Computed properties of Ti3MoAl2N2 (P3m1)

The starting structure is that of Ti2AlN (P6_3/mmc), with 1/4 of the Ti replaced by Mo in one ordered arrangement.

Method
The DFT code relaxed the cell in PBEsol, with the DFT code's soft PAW datasets, plane waves to 420 eV, Gaussian smearing of 0.1 eV. A copy was also relaxed with the machine-learned potential MACE-MPA-0.

Computing times, on virtual CPUs of a shared Intel Xeon (Granite Rapids) server
Method | k-points | One run
PBEsol | 13×13×3 | 52 s on 1 CPU
r2SCAN | 13×13×3 | 1.8 min on 2 CPUs
MACE-MPA-0 | n/a | under 1 s on 1 CPU
One run is the wall time to compute the 8-atom cell from scratch, at fixed geometry with those k-points, plus any analysis of its bands, orbitals and charges, which differs between methods.

The resistivity is only the part that phonons cause in a perfect, ordered crystal, by the Boltzmann equation with harmonic phonons and no thermal expansion. In tests, half of 39 compounds measured 1.2 to 2 times PBEsol's, in part from their defects. A third measured more, carbides often several times as much, and a few somewhat less. The mean over directions is the inverse of the mean conductivity, and is near a polycrystal's value.

Structure
data_Ti3MoAl2N2
_symmetry_space_group_name_H-M 'P3m1'
_symmetry_Int_Tables_number 156
_cell_length_a 2.967
_cell_length_b 2.967
_cell_length_c 13.471
_cell_angle_alpha 90
_cell_angle_beta 90
_cell_angle_gamma 120
loop_
_atom_site_label
_atom_site_fract_x
_atom_site_fract_y
_atom_site_fract_z
N1 0.6667 0.3333 0.0021
N2 0.6667 0.3333 0.4999
Al1 0 0 0.7515
Al2 0.3333 0.6667 0.2495
Ti1 0 0 0.0845
Ti2 0.3333 0.6667 0.5858
Ti3 0 0 0.4144
Mo1 0.3333 0.6667 0.9123

Stability
At 0 K, PBEsol finds no imaginary vibration in a supercell of 144 atoms.

Properties
Property | PBEsol | MACE-MPA-0
Formation energy (eV/atom) | −1.063 | −0.989
Volume per atom (Å³) | 12.84 | 13.11
Resistivity from phonons at 300 K (mean over directions), in μΩ cm | 24.3 | n/a
Bulk modulus (GPa) | n/a | 178

It has no band gap in PBEsol, and the states at the Fermi level are mainly Ti d and Mo d.